Crystal record: Mo3NbSeTe7 (P3m1)

Mo3NbSeTe7 was modelled from Mo3VSeTe7 (P3m1; itself made from MoTe2 by substitution) by replacing V by Nb.

Structure relaxed by r2SCAN+rVV10 in the program VASP.

Computing times, on virtual CPUs of a shared Intel Xeon server
Method | k-points | One run
r2SCAN+rVV10 (VASP) | 11×11×1 | 3.7 min on 16 CPUs
LAK (VASP) | 11×11×1 | 35 min on 2 CPUs
One run is the wall time to compute the 12-atom cell from scratch, at fixed geometry with those k-points, plus any analysis of its bands, orbitals and charges, which differs between methods.

The density of states is a broadened average over interpolated bands, and can be 20% or more from the value at the Fermi level itself.

The crystal is trigonal (P3m1). Its primitive cell in extended XYZ format, in Å:
12
Lattice="3.5512 0 0 -1.7756 -3.0755 0 0 0 -28.0023" pbc="T T T"
Nb 0 -2.05 -10.453
Se 0 0 -26.263
Mo 0 -2.05 -24.698
Mo 0 0 -17.576
Mo 0 0 -3.359
Te 0 -2.05 -19.369
Te 0 0 -22.888
Te 0 -2.05 -15.779
Te 0 -2.05 -5.153
Te 0 0 -12.33
Te 0 0 -8.581
Te 0 -2.05 -1.565

Method | Formation energy (eV/atom) | Volume per atom (Å³) | Density of states within 0.4 eV of E_F (states/eV per atom)
r2SCAN+rVV10 | −0.390 | 25.49 | 0.28

It has no band gap in r2SCAN+rVV10, and the states at the Fermi level are mainly Nb d and Te p.